Relaxed structures: MgGeO3

Hydrostatic pressure was applied to MgGeO3. The atoms and the lattice relaxed at each pressure.

MgGeO3 (Cmcm), at 2 GPa, relaxed in HSE06 (VASP):
{"group": "Cmcm", "cell": {"a": 2.796, "b": 9.296, "c": 6.897}, "sites": [["Ge", "4a", 0, 0, 0], ["Mg", "4c", 0, 0.2597, 0.75], ["O", "4c", 0, 0.0831, 0.25], ["O", "8f", 0, 0.3692, 0.0604]]}

MgGeO3 (Cmcm), at 2 GPa, relaxed in PBEsol (VASP):
{"group": "Cmcm", "cell": {"a": 2.811, "b": 9.324, "c": 6.916}, "sites": [["Ge", "4a", 0, 0, 0], ["Mg", "4c", 0, 0.2594, 0.75], ["O", "4c", 0, 0.0837, 0.25], ["O", "8f", 0, 0.3676, 0.0599]]}

MgGeO3 (Cmcm), at 2 GPa, relaxed in r2SCAN (VASP):
{"group": "Cmcm", "cell": {"a": 2.802, "b": 9.298, "c": 6.909}, "sites": [["Ge", "4a", 0, 0, 0], ["Mg", "4c", 0, 0.2591, 0.75], ["O", "4c", 0, 0.0838, 0.25], ["O", "8f", 0, 0.3682, 0.0606]]}

MgGeO3 (Cmcm), at 4 GPa, relaxed in HSE06 (VASP):
{"group": "Cmcm", "cell": {"a": 2.788, "b": 9.26, "c": 6.876}, "sites": [["Ge", "4a", 0, 0, 0], ["Mg", "4c", 0, 0.2591, 0.75], ["O", "4c", 0, 0.0831, 0.25], ["O", "8f", 0, 0.3688, 0.0606]]}

MgGeO3 (Cmcm), at 4 GPa, relaxed in PBEsol (VASP):
{"group": "Cmcm", "cell": {"a": 2.802, "b": 9.285, "c": 6.894}, "sites": [["Ge", "4a", 0, 0, 0], ["Mg", "4c", 0, 0.2588, 0.75], ["O", "4c", 0, 0.0838, 0.25], ["O", "8f", 0, 0.3672, 0.0601]]}

MgGeO3 (Cmcm), at 4 GPa, relaxed in r2SCAN (VASP):
{"group": "Cmcm", "cell": {"a": 2.794, "b": 9.263, "c": 6.887}, "sites": [["Ge", "4a", 0, 0, 0], ["Mg", "4c", 0, 0.2586, 0.75], ["O", "4c", 0, 0.0838, 0.25], ["O", "8f", 0, 0.3679, 0.0608]]}

MgGeO3 (Cmcm), at 8 GPa, relaxed in HSE06 (VASP):
{"group": "Cmcm", "cell": {"a": 2.773, "b": 9.193, "c": 6.837}, "sites": [["Ge", "4a", 0, 0, 0], ["Mg", "4c", 0, 0.2582, 0.75], ["O", "4c", 0, 0.0832, 0.25], ["O", "8f", 0, 0.368, 0.061]]}

MgGeO3 (Cmcm), at 8 GPa, relaxed in PBEsol (VASP):
{"group": "Cmcm", "cell": {"a": 2.786, "b": 9.215, "c": 6.853}, "sites": [["Ge", "4a", 0, 0, 0], ["Mg", "4c", 0, 0.2579, 0.75], ["O", "4c", 0, 0.0839, 0.25], ["O", "8f", 0, 0.3664, 0.0605]]}

MgGeO3 (Cmcm), at 8 GPa, relaxed in r2SCAN (VASP):
{"group": "Cmcm", "cell": {"a": 2.779, "b": 9.197, "c": 6.848}, "sites": [["Ge", "4a", 0, 0, 0], ["Mg", "4c", 0, 0.2577, 0.75], ["O", "4c", 0, 0.0839, 0.25], ["O", "8f", 0, 0.3671, 0.0612]]}
